Crystal record: La4Lu2O9 (P3m1)

This crystal was modelled from La4Y2O9 (P3m1; itself made from La2O3 by substitution) by replacing Y by Lu.

How was it computed?
We optimised the atoms and lattice with plane-wave PBEsol in our DFT code, keeping the symmetry. We then ran the hybrid HSE06 (our DFT code) on the result.

Computing times, on virtual CPUs of a shared AMD EPYC server
Method | k-points | One run
PBEsol (our DFT code) | 7×7×2 | 47 s on 1 CPU
r2SCAN (our DFT code) | 7×7×2 | 89 s on 1 CPU
r2SCANh (VASP) | 4×4×1 | not given
HSE06 (our DFT code) | 4×4×1 | 1.8 min on 1 CPU
HSE06+BSE (VASP) | 7×7×1 | not given
One run is the wall time to compute the 15-atom cell from scratch, at fixed geometry with those k-points, plus any analysis of its bands, orbitals and charges, which differs between methods. Semilocal runs correct the energies, forces and stresses of HSE06 (our DFT code) for a coarse k-mesh, and a single run's time leaves them out. The time of a method with +BSE in its name includes its semilocal bands and screening, but not the run whose gap it borrows.

For the thermal conductivity, force constants were fitted to randomly displaced supercells, with k-meshes of their own, for the phonons' Boltzmann equation with three-phonon, four-phonon and isotope scattering. The crystal is perfect, ordered and at its 0 K volume, and conduction and scattering by electrons are left out. With PBEsol, half of about 90 measured crystals came within a fifth and nine in ten within a factor of 1.7, not counting the softest and most anharmonic, for which no value is given. Heat that tunnels between modes is added, by Wigner's formula. Where vibrations are sensitive to thermal motion, as here, PBEsol has typically come out a sixth too low. A random alloy can conduct several times less than an ordered one, and tens of times less if its masses differ widely. The HSE06 k-mesh is coarse, which can put its gap about 0.05 eV off.

What does the calculation predict?
Property | PBEsol | HSE06
Band gap (eV) | 3.66 | 5.31
Formation energy (eV/atom) | −3.451 | n/a
Volume per atom (Å³) | 14.83 | n/a
Mean lattice thermal conductivity at 300 K (W/(m K)) | 2.18 | n/a

In PBEsol the gap is indirect; the valence edge is mainly O p; the conduction edge is mainly La d and La f. mTASK in the program VASP has no result, as it failed a test of convergence. Excitons were added by the Bethe-Salpeter equation (HSE06+BSE, in VASP), on PBEsol bands moved rigidly to the gap of HSE06. The equation's k-mesh and limited bands can put its refractive index 5% off, or 10% near the absorption edge. HSE06's gap is often 1 to 3 eV too narrow in a wide-gap crystal, and about 1 eV in a thin film, which puts the excitons too low by as much, and an index up to 15% too high. In HSE06+BSE, the mean refractive index at 589 nm is 2.17.

What is known of its stability?
At 0 K, PBEsol finds no imaginary vibration at the zone centre.

Where are the atoms?
The crystal is trigonal (P3m1). Its primitive cell in fractional coordinates:
a, b, c = 3.802, 3.802, 17.769 Å; α, β, γ = 90°, 90°, 120°
O 0 0 0.1312
O 0.6667 0.3333 0.2291
O 0.3333 0.6667 0.0083
O 0 0 0.4551
O 0.6667 0.3333 0.5531
O 0.3333 0.6667 0.334
O 0 0 0.7793
O 0.6667 0.3333 0.8795
O 0.3333 0.6667 0.6577
Lu 0 0 0.2515
Lu 0 0 0.5754
La 0.6667 0.3333 0.0869
La 0.6667 0.3333 0.4108
La 0 0 0.9136
La 0.6667 0.3333 0.7344